Relaxed structures: Co3Al

In Co3Al, every Co atom was replaced by Cr, Mn or Ni. Each began in the structure of Co3Al, and the atoms and the lattice relaxed within its symmetry.

Co3Al (Fm-3m), spin-polarized, relaxed in LDA (VASP):
{"group": "Fm-3m", "cell": {"a": 5.533}, "sites": [["Al", "4b", 0, 0, 0.5], ["Co", "4a", 0, 0, 0], ["Co", "8c", 0.25, 0.25, 0.25]]}

Co3Al (Fm-3m), spin-polarized, relaxed in OFR2 (VASP):
{"group": "Fm-3m", "cell": {"a": 5.602}, "sites": [["Al", "4b", 0, 0, 0.5], ["Co", "4a", 0, 0, 0], ["Co", "8c", 0.25, 0.25, 0.25]]}

Cr3Al (Fm-3m), spin-polarized, relaxed in r2SCAN (our DFT code) (doubtful):
{"group": "Fm-3m", "cell": {"a": 6.003}, "sites": [["Al", "4b", 0, 0, 0.5], ["Cr", "4a", 0, 0, 0], ["Cr", "8c", 0.25, 0.25, 0.25]]}

Cr3Al (Fm-3m), spin-polarized, relaxed in PBEsol (our DFT code) (doubtful):
{"group": "Fm-3m", "cell": {"a": 5.826}, "sites": [["Al", "4b", 0, 0, 0.5], ["Cr", "4a", 0, 0, 0], ["Cr", "8c", 0.25, 0.25, 0.25]]}

Cr3Al (Fm-3m), spin-polarized, relaxed in r2SCAN+rVV10 (our DFT code) (doubtful):
{"group": "Fm-3m", "cell": {"a": 5.982}, "sites": [["Al", "4b", 0, 0, 0.5], ["Cr", "4a", 0, 0, 0], ["Cr", "8c", 0.25, 0.25, 0.25]]}

Cr3Al (Fm-3m), spin-polarized, relaxed in OFR2 (VASP) (doubtful):
{"group": "Fm-3m", "cell": {"a": 5.869}, "sites": [["Al", "4b", 0, 0, 0.5], ["Cr", "4a", 0, 0, 0], ["Cr", "8c", 0.25, 0.25, 0.25]]}

Mn3Al (Fm-3m), spin-polarized, not the ground state, relaxed in r2SCAN (our DFT code) (doubtful):
{"group": "Fm-3m", "cell": {"a": 5.95}, "sites": [["Al", "4b", 0, 0, 0.5], ["Mn", "4a", 0, 0, 0], ["Mn", "8c", 0.25, 0.25, 0.25]]}

Mn3Al (Fm-3m), spin-polarized, not the ground state, relaxed in PBEsol (our DFT code):
{"group": "Fm-3m", "cell": {"a": 5.62}, "sites": [["Al", "4b", 0, 0, 0.5], ["Mn", "4a", 0, 0, 0], ["Mn", "8c", 0.25, 0.25, 0.25]]}

Mn3Al (Fm-3m), spin-polarized, not the ground state, relaxed in r2SCAN+rVV10 (our DFT code) (doubtful):
{"group": "Fm-3m", "cell": {"a": 6.13}, "sites": [["Al", "4b", 0, 0, 0.5], ["Mn", "4a", 0, 0, 0], ["Mn", "8c", 0.25, 0.25, 0.25]]}

Mn3Al (Fm-3m), spin-polarized, not the ground state, relaxed in OFR2 (VASP) (doubtful):
{"group": "Fm-3m", "cell": {"a": 5.694}, "sites": [["Al", "4b", 0, 0, 0.5], ["Mn", "4a", 0, 0, 0], ["Mn", "8c", 0.25, 0.25, 0.25]]}

Mn3Al (Fm-3m), spin-polarized, not the ground state, relaxed in HSE06 (our DFT code) (doubtful):
{"group": "Fm-3m", "cell": {"a": 6.409}, "sites": [["Al", "4b", 0, 0, 0.5], ["Mn", "4a", 0, 0, 0], ["Mn", "8c", 0.25, 0.25, 0.25]]}

Ni3Al (Fm-3m), unstable to distortion according to a learned potential, relaxed in r2SCAN+rVV10 (our DFT code):
{"group": "Fm-3m", "cell": {"a": 5.589}, "sites": [["Al", "4b", 0, 0, 0.5], ["Ni", "4a", 0, 0, 0], ["Ni", "8c", 0.25, 0.25, 0.25]]}

Ni3Al (Fm-3m), unstable to distortion according to a learned potential, relaxed in OFR2 (VASP):
{"group": "Fm-3m", "cell": {"a": 5.595}, "sites": [["Al", "4b", 0, 0, 0.5], ["Ni", "4a", 0, 0, 0], ["Ni", "8c", 0.25, 0.25, 0.25]]}

Cr3Al (Fm-3m), held on the lattice of Co3Al, spin-polarized, relaxed in r2SCAN (our DFT code) (doubtful):
{"group": "Fm-3m", "cell": {"a": 5.656}, "sites": [["Al", "4b", 0, 0, 0.5], ["Cr", "4a", 0, 0, 0], ["Cr", "8c", 0.25, 0.25, 0.25]]}

Cr3Al (Fm-3m), held on the lattice of Co3Al, spin-polarized, relaxed in PBEsol (our DFT code):
{"group": "Fm-3m", "cell": {"a": 5.6}, "sites": [["Al", "4b", 0, 0, 0.5], ["Cr", "4a", 0, 0, 0], ["Cr", "8c", 0.25, 0.25, 0.25]]}

Cr3Al (Fm-3m), held on the lattice of Co3Al, spin-polarized, relaxed in r2SCAN+rVV10 (our DFT code) (doubtful):
{"group": "Fm-3m", "cell": {"a": 5.64}, "sites": [["Al", "4b", 0, 0, 0.5], ["Cr", "4a", 0, 0, 0], ["Cr", "8c", 0.25, 0.25, 0.25]]}

Cr3Al (Fm-3m), held on the lattice of Co3Al, spin-polarized, relaxed in OFR2 (VASP) (doubtful):
{"group": "Fm-3m", "cell": {"a": 5.602}, "sites": [["Al", "4b", 0, 0, 0.5], ["Cr", "4a", 0, 0, 0], ["Cr", "8c", 0.25, 0.25, 0.25]]}
